Relaxed structures from a DFT study of interstitial Ag in MoSi2 (P6222)

They can include metastable forms and reference structures, such as a clean host or a free molecule. Learned potentials proposed many of the starting structures, and made any amorphous part.

A periodic cell (AgMo24Si48, charge -1), relaxed in DD-RSH-CAM:
73
Lattice="0 -7.9397 -6.5772 0 -7.9397 6.5772 -9.1679 0 -6.5772" pbc="T T T"
Si -8.055 -8.632 -10.934
Mo -8.104 -6.031 -10.768
Mo -8.085 -9.909 -8.786
Si -5.73 -8.667 -8.736
Si -8.079 -7.357 -8.715
Mo -5.718 -5.995 -8.736
Si -8.009 -4.671 -8.7
Si -6.747 -11.661 -7.632
Si -4.596 -9.319 -6.562
Mo -2.296 -7.989 -6.559
Si -4.566 -6.69 -6.563
Si -6.9 -5.301 -6.582
Mo -4.589 -4.015 -6.556
Si -6.877 -2.725 -6.563
Si -9.139 -14.613 -6.529
Mo -6.876 -7.922 -6.516
Mo -9.153 -4.005 -6.535
Ag -6.779 -13.486 -6.359
Si -7.206 -10.256 -6.142
Si -5.782 -4.714 -4.454
Si -3.422 -11.283 -4.359
Mo -1.169 -9.955 -4.361
Si -3.447 -8.634 -4.374
Si -5.679 -7.336 -4.365
Si -1.147 -7.319 -4.371
Mo -8.067 -5.987 -4.39
Mo -3.401 -6 -4.396
Si -3.372 -3.369 -4.4
Si -8.002 -3.33 -4.354
Mo -5.697 -2.026 -4.389
Si -5.732 -15.268 -4.346
Si -5.723 -12.557 -4.318
Si -8.084 -11.382 -4.269
Mo -5.717 -9.9 -4.285
Si -8.085 -8.584 -4.294
Si -1.163 -4.681 -4.349
Si -5.233 -3.455 -2.531
Mo -5.688 -6.037 -2.287
Si -8.24 -4.746 -2.313
Si -3.483 -15.284 -2.169
Mo -1.16 -13.929 -2.154
Si -3.429 -12.605 -2.171
Si -5.772 -11.302 -2.155
Si -1.223 -11.266 -2.179
Mo -8.058 -9.994 -2.182
Mo -3.436 -9.965 -2.165
Si -5.703 -8.625 -2.16
Si -1.161 -8.615 -2.193
Si -3.47 -7.338 -2.189
Si -1.157 -3.349 -2.159
Mo -3.381 -1.995 -2.205
Si -8.015 -7.324 -2.131
Mo -1.179 -6.01 -2.128
Si -3.315 -4.765 -2.122
Si -2.306 -13.231 0.024
Mo -0.097 -11.882 0.018
Si -2.3 -10.643 0.015
Si -4.589 -9.296 0.012
Si -0.13 -9.234 -0.002
Mo -6.888 -8.151 0.023
Mo -2.312 -7.98 0.039
Si -4.556 -6.705 0.003
Si -0.011 -6.67 0.028
Mo -4.423 -3.979 0.025
Si -2.267 -2.696 0.027
Si -0.008 -1.359 0.031
Si -2.285 -5.303 0.055
Mo -1.169 -9.94 2.222
Si -3.459 -8.608 2.207
Si -1.169 -7.323 2.226
Mo -3.417 -6 2.229
Si -1.175 -4.651 2.211
Si -1.104 -8.619 4.415
